RuNiGe4 (R-3m)

This crystal was derived from RuNiSi4 (R-3m; itself made from NiSi2 by substitution) by replacing Si by Ge.

Method
GPAW relaxed the cell in PBEsol, with GPAW's PBE PAW data sets, plane waves to 600 eV, Gaussian smearing of 0.1 eV. A copy was also relaxed with the machine-learned potential PET-OMat-S.

Computing times, on virtual CPUs of a shared server
Method | k-points | One run
PBEsol (GPAW) | 12×12×12 | 2.8 min on 8 CPUs
r2SCAN (VASP) | 12×12×12 | not given
PET-OMat-S | n/a | under 1 s on 1 CPU
One run is the wall time to compute the 6-atom cell from scratch, at fixed geometry with those k-points, plus any analysis of its bands, orbitals and charges, which differs between methods.

The density of states is a broadened average over interpolated bands, and can be 20% or more from the value at the Fermi level itself. The properties listed below are for a state with no moment on Ni.

Structure
The crystal is trigonal (R-3m). Its primitive cell in POSCAR format:
RuNiGe4
1.0
-2.0267 3.5104 0
2.0267 3.5104 0
-2.0267 -1.1701 -6.7128
Ge Ni Ru
4 1 1
Direct
0.6263 0.7475 0.1212
0.8785 0.243 0.3644
0.1215 0.757 0.6356
0.3737 0.2525 0.8788
0 0 0
0.5 0 0.5

Properties
Property | Method and value
Formation energy (eV/atom) | PBEsol gives −0.170, PET-OMat-S gives −0.121
Volume per atom (Å³) | PBEsol gives 15.92, PET-OMat-S gives 16.57
Bulk modulus (GPa) | PET-OMat-S gives 120
Density of states at E_F (states/eV per atom) | PBEsol gives 0.47

It has no band gap in PBEsol.

Stability
At 0 K, PET-OMat-S finds no imaginary vibration in a supercell of 24 atoms.